Relaxed structures: Ba2YGaTe5

A uniaxial stress strained Ba2YGaTe5 along [001]. Positive strain is tensile. The atoms and the rest of the lattice relaxed, so that the only stress is the imposed one.

Ba2YGaTe5 (Cmc21), relaxed in LDA (VASP):
{"group": "Cmc2_1", "cell": {"a": 4.418, "b": 19.813, "c": 13.739}, "sites": [["Ba", "4a", 0, 0.1196, 0.1831], ["Ba", "4a", 0, 0.1279, 0.8175], ["Ga", "4a", 0, 0.4402, 0.929], ["Te", "4a", 0, 0.0464, 0.5407], ["Te", "4a", 0, 0.2945, 0.1637], ["Te", "4a", 0, 0.3122, 0.8623], ["Te", "4a", 0, 0.3546, 0.5017], ["Te", "4a", 0, 0.4979, 0.2643], ["Y", "4a", 0, 0.2064, 0.5173]]}

Ba2YGaTe5 (Cmc21), -1.2% uniaxial strain along [001], relaxed in LDA (VASP):
{"group": "Cmc2_1", "cell": {"a": 4.431, "b": 19.933, "c": 13.575}, "sites": [["Ba", "4a", 0, 0.1189, 0.1825], ["Ba", "4a", 0, 0.1268, 0.8148], ["Ga", "4a", 0, 0.4384, 0.9313], ["Te", "4a", 0, 0.0483, 0.5441], ["Te", "4a", 0, 0.2929, 0.164], ["Te", "4a", 0, 0.312, 0.8607], ["Te", "4a", 0, 0.3547, 0.5002], ["Te", "4a", 0, 0.4987, 0.2656], ["Y", "4a", 0, 0.2075, 0.5164]]}

Ba2YGaTe5 (Cmc21), -2.4% uniaxial strain along [001], relaxed in LDA (VASP):
{"group": "Cmc2_1", "cell": {"a": 4.447, "b": 20.052, "c": 13.41}, "sites": [["Ba", "4a", 0, 0.1185, 0.1824], ["Ba", "4a", 0, 0.1254, 0.8131], ["Ga", "4a", 0, 0.4367, 0.9325], ["Te", "4a", 0, 0.0496, 0.546], ["Te", "4a", 0, 0.2919, 0.1648], ["Te", "4a", 0, 0.3117, 0.8595], ["Te", "4a", 0, 0.3543, 0.4993], ["Te", "4a", 0, 0.4995, 0.2659], ["Y", "4a", 0, 0.2081, 0.5161]]}

Ba2YGaTe5 (Cmc21), -3.6% uniaxial strain along [001], relaxed in LDA (VASP):
{"group": "Cmc2_1", "cell": {"a": 4.461, "b": 20.159, "c": 13.245}, "sites": [["Ba", "4a", 0, 0.1183, 0.1825], ["Ba", "4a", 0, 0.1241, 0.8121], ["Ga", "4a", 0, 0.4353, 0.9331], ["Te", "4a", 0, 0.0504, 0.5473], ["Te", "4a", 0, 0.2914, 0.1659], ["Te", "4a", 0, 0.3114, 0.8583], ["Te", "4a", 0, 0.3537, 0.4988], ["Te", "4a", 0, 0.4999, 0.7656], ["Y", "4a", 0, 0.2083, 0.516]]}

Ba2YGaTe5 (Cmc21), -3.6% uniaxial strain along [001], other dimensions held, relaxed in LDA (VASP):
{"group": "Cmc2_1", "cell": {"a": 4.418, "b": 19.812, "c": 13.245}, "sites": [["Ba", "4a", 0, 0.1181, 0.1832], ["Ba", "4a", 0, 0.1255, 0.8135], ["Ga", "4a", 0, 0.4369, 0.933], ["Te", "4a", 0, 0.0484, 0.5474], ["Te", "4a", 0, 0.2919, 0.1652], ["Te", "4a", 0, 0.3108, 0.8577], ["Te", "4a", 0, 0.3556, 0.4998], ["Te", "4a", 0, 0.4989, 0.2645], ["Y", "4a", 0, 0.2081, 0.5154]]}
